Crystal record: Sc2AsBi (P4/mmm)

Sc2AsBi was built from Y2AsSb (P4/mmm) by replacing Sb by Bi, then replacing Y by Sc.

We optimised the atoms and lattice with plane-wave r2SCAN in VASP, keeping the symmetry. We then ran all-electron LDA (VWN)+SOC (FLEUR) on the result. For comparison we relaxed it with PBEsol (VASP) and the machine-learned potential MACE-MPA-0.

Computing times, on virtual CPUs of a shared Intel Xeon server
Method | k-points | One run
r2SCAN (VASP) | 9×9×6 | not given
PBEsol (VASP) | 9×9×6 | not given
LDA (VWN)+SOC (FLEUR) | 9×9×6 | 8.8 min on 2 CPUs
MS1 (VASP) | 9×9×6 | not given
MS2 (GPAW) | 9×9×6 | not given
HSE06 (VASP) | 8×8×6 | not given
MACE-MPA-0 | n/a | under 1 s on 1 CPU
One run is the wall time to compute the 4-atom cell from scratch, at fixed geometry with those k-points, plus any analysis of its bands, orbitals and charges, which differs between methods. HSE06 (VASP) takes its exact exchange from every second k-point along each axis.

The Fermi velocity is from interpolated bands, which at times puts it 10 to 20% too low. The density of states is a broadened average over interpolated bands, and can be 20% or more from the value at the Fermi level itself.

Property | Method and value
Formation energy (eV/atom) | r2SCAN gives −1.129, PBEsol gives −0.968, MACE-MPA-0 gives −0.916
Volume per atom (Å³) | r2SCAN gives 23.96, PBEsol gives 23.12, MACE-MPA-0 gives 24.11
Bulk modulus (GPa) | r2SCAN gives 76, PBEsol gives 76, MACE-MPA-0 gives 70
Density of states at E_F (states/eV per atom) | r2SCAN gives 0.11, PBEsol gives 0.15, LDA (VWN)+SOC gives 0.16
Shear modulus (GPa) | r2SCAN gives 46, PBEsol gives 43, MACE-MPA-0 gives 43
Debye temperature from elasticity (K) | r2SCAN gives 307, PBEsol gives 294, MACE-MPA-0 gives 296
Highest phonon at Γ (cm⁻¹) | PBEsol gives 262, MACE-MPA-0 gives 242
Mean Fermi velocity (10⁵ m/s) | PBEsol gives 5.8, LDA (VWN)+SOC gives 4.9

It has no band gap in r2SCAN, and the states at the Fermi level are mainly Sc d. It has none in HSE06 either.

At 0 K, PBEsol finds no imaginary vibration at the zone centre.

The crystal is tetragonal, P4/mmm (No. 123), with a = 4.077 Å, c = 5.767 Å. Its sites are As 1c (1/2, 1/2, 0); Sc 1a (0, 0, 0), 1d (1/2, 1/2, 1/2); Bi 1b (0, 0, 1/2).